Tetragonal GeSn4S2Te3 from first principles

GeSn4S2Te3 was derived from PbSn4S2Te3 (I4/mmm; itself made from PbSn4Te5 by substitution) by replacing Pb by Ge.

Method
Structure relaxed by r2SCAN in our DFT code. Relaxed separately: PBEsol (our DFT code), the machine-learned potential PET-MAD-S 1.6 and the hybrid HSEsol (our DFT code).

Computing times, on virtual CPUs of a shared AMD EPYC server
Method | k-points | One run
r2SCAN (our DFT code) | 7×7×7 | 1.8 min on 1 CPU
r2SCAN (VASP) | 7×7×7 | not given
PBEsol (our DFT code) | 7×7×7 | 62 s on 1 CPU
r2SCAN+SOC (our DFT code) | 7×7×7 | 94 s on 4 CPUs
HSE06 (our DFT code) | 7×7×7 | 50 s on 16 CPUs
HSEsol (our DFT code) | 7×7×7 | 44 s on 16 CPUs
PET-MAD-S 1.6 | n/a | under 1 s on 1 CPU
One run is the wall time to compute the 10-atom cell from scratch, at fixed geometry with those k-points, plus any analysis of its bands, orbitals and charges, which differs between methods.

A machine-learned potential finds that this structure, once disturbed, distorts and gains at least 43 meV per atom. The formation energy's elemental references include the S8 molecule. HSEsol is HSE06's screened hybrid on PBEsol in place of PBE.

Structure
The crystal is tetragonal (I4/mmm). Its primitive cell in POSCAR format:
GeSn4S2Te3
1.0
0 -4.3027 0
-4.3027 0 0
2.1513 -2.1513 -15.2503
S Sn Te Ge
2 4 3 1
Direct
0.0948 0.9052 0.8104
0.9052 0.0948 0.1896
0.401 0.599 0.198
0.81 0.19 0.38
0.19 0.81 0.62
0.599 0.401 0.802
0.5 0.5 0
0.2974 0.7026 0.4053
0.7026 0.2974 0.5947
0 0 0

Ge has 2 S at 2.89 and 4 Te at 3.04 Å.

Properties
Property | r2SCAN | PBEsol | PET-MAD-S 1.6 | HSEsol
Formation energy (eV/atom) | −0.189 | −0.248 | −0.215 | n/a
Volume per atom (Å³) | 28.23 | 27.10 | 28.40 | 27.10
Highest TO phonon at Γ (cm⁻¹) | n/a | 171 | 165 | n/a

It has no band gap in r2SCAN. It has none in HSE06 or HSEsol either.

Stability
The polar vibrations of monochalcogenides of Ge, Sn or Pb are sensitive to the pseudopotential, the basis and, with a narrow gap or none, the k-mesh. Under one functional, two programs can differ on them by tens of cm⁻¹, and even on whether the cell is stable, so a difference between methods needn't come from the functional. At 0 K, PBEsol finds it unstable, with imaginary vibration at the zone centre (down to 90i cm⁻¹).